Monoclinic Al2InSe2S2 from first principles

This crystal was modelled from In3Se2S2 (C2/m) by replacing 66.7% of the In by Al in an ordered pattern.

We optimised the atoms and lattice with plane-wave r2SCAN, keeping the symmetry. For comparison we relaxed it with PBEsol and the machine-learned potential PET-OMat-S.

Computing times, on virtual CPUs of a shared AMD EPYC server
Method | k-points | One run
r2SCAN | 11×11×6 | 3.6 min on 1 CPU
PBEsol | 11×11×6 | 2.2 min on 1 CPU
r2SCAN+D3(BJ) | 11×11×6 | 2.4 min on 1 CPU
PET-OMat-S | n/a | under 1 s on 1 CPU
One run is the wall time to compute the 7-atom cell from scratch, at fixed geometry with those k-points, plus any analysis of its bands, orbitals and charges, which differs between methods.

A machine-learned potential finds that this structure, once disturbed, distorts and gains at least 86 meV per atom. The formation energy's elemental references include the S8 molecule. The density of states is a broadened average over interpolated bands, and can be 20% or more from the value at the Fermi level itself.

data_Al2InSe2S2
_symmetry_space_group_name_H-M 'Cm'
_symmetry_Int_Tables_number 8
_cell_length_a 12.025
_cell_length_b 3.656
_cell_length_c 6.666
_cell_angle_alpha 90
_cell_angle_beta 99.69
_cell_angle_gamma 90
loop_
_atom_site_label
_atom_site_fract_x
_atom_site_fract_y
_atom_site_fract_z
S1 0.6199 0 0.9138
S2 0.3742 0 0.1213
Se1 0.8865 0 0.6257
Se2 0.1273 0 0.354
Al1 0.9968 0 0.0003
Al2 0.7439 0 0.2406
In1 0.2513 0 0.7443

Property | r2SCAN | PBEsol | PET-OMat-S
Formation energy (eV/atom) | −0.798 | −0.708 | −0.656
Volume per atom (Å³) | 20.63 | 20.11 | 21.15
Bulk modulus (GPa) | n/a | 59 | 46
Density of states within 0.4 eV of E_F (states/eV per atom) | 0.21 | 0.21 | n/a
Shear modulus (GPa) | n/a | 35 | 29
Debye temperature from elasticity (K) | n/a | 333 | 309

It has no band gap in r2SCAN.

At 0 K, r2SCAN finds no imaginary vibration at the zone centre, though PET-OMat-S finds it unstable, with imaginary vibration in a supercell of 56 atoms (down to 45i cm⁻¹).